Ag2PdSn (Amm2)

Ag2PdSn was built from Ag2InSn (Amm2) by replacing In by Pd.

We optimised the atoms and lattice with plane-wave PBEsol in our DFT code, keeping the symmetry.

Computing times, on virtual CPUs of a shared AMD EPYC server
Method | k-points | One run
PBEsol (our DFT code) | 8×10×10 | 47 s on 1 CPU
HSE06 (our DFT code) | 7×8×8 | 56 s on 4 CPUs
One run is the wall time to compute the 4-atom cell from scratch, at fixed geometry with those k-points, plus any analysis of its bands, orbitals and charges, which differs between methods.

The cell's proportions changed by 29% as it relaxed. A machine-learned potential finds that this structure, once disturbed, distorts and gains at least 126 meV per atom. The plasma energy is the unscreened one, from the bands' slopes on the Fermi surface, which was sampled on a fine grid of its own, and not on the k-mesh. It is not the plasmon's energy, which is shifted by transitions between bands. Among metals that have been measured, Drude fits to optical data mostly come within 10% of such values for simple and noble metals. They are up to about 40% lower for transition metals and their compounds, and lower still for strongly correlated ones. The mean over directions is a root mean square. The product ρλ of resistivity and mean free path follows from the Fermi surface alone, which was sampled on a fine grid of its own, and not on the k-mesh. It assumes one mean free path λ for all electrons, and gives neither ρ nor λ by itself. The smaller it is, the less resistivity a thin film's or wire's surfaces add. As a guide to real films it is rough: among metals that have been measured, fits to resistivity against thickness match it for some, and are larger for most, at times tenfold. The mean over directions is a harmonic one.

The crystal is orthorhombic (Amm2). Its primitive cell in POSCAR format:
Ag2PdSn
1.0
4.3019 0 0
0 1.4738 5.608
0 -1.4738 5.608
Ag Pd Sn
2 1 1
Direct
0 0.9843 0.9843
0.5 0.8462 0.8462
0 0.2387 0.2387
0.5 0.6069 0.6069

Method | Formation energy (eV/atom) | Volume per atom (Å³) | Drude plasma energy (mean over directions), in eV | Resistivity times mean free path, ρλ (mean over directions), in 10⁻¹⁶ Ω m²
PBEsol | −0.050 | 17.78 | 6.27 | 10.8

It has no band gap in PBEsol. r2SCAN in our DFT code has no result, as its relaxation didn't settle in 14 steps. r2SCAN in the program VASP has no result, as it relaxes the crystal to another structure.

At 0 K, PBEsol finds it unstable, with imaginary vibration at the zone centre (down to 50i cm⁻¹).